Relaxed structures: RbCuO

The crystal structure of RbCuO was changed from I4/mmm to I4/m or I-4m2. The composition was held, and the atoms and the lattice relaxed within each structure's symmetry.

RbCuO (I4/mmm), started as I4/mmm, relaxed in r2SCAN (VASP):
{"group": "I4/mmm", "cell": {"a": 9.495, "c": 5.824}, "sites": [["Cu", "8h", 0.1355, 0.1355, 0.5], ["O", "8j", 0, 0.2721, 0.5], ["Rb", "8i", 0, 0.3049, 0]]}

RbCuO (I4/mmm), started as I4/mmm, relaxed in PBEsol (GPAW):
{"group": "I4/mmm", "cell": {"a": 9.424, "c": 5.779}, "sites": [["Cu", "8h", 0.1362, 0.1362, 0.5], ["O", "8j", 0, 0.2748, 0.5], ["Rb", "8i", 0, 0.3039, 0]]}

RbCuO (I4/mmm), started as I4/mmm, relaxed in revPBE+D3(BJ) (SIESTA):
{"group": "I4/mmm", "cell": {"a": 9.432, "c": 5.773}, "sites": [["Cu", "8h", 0.1375, 0.1375, 0.5], ["O", "8j", 0, 0.278, 0.5], ["Rb", "8i", 0, 0.2989, 0]]}
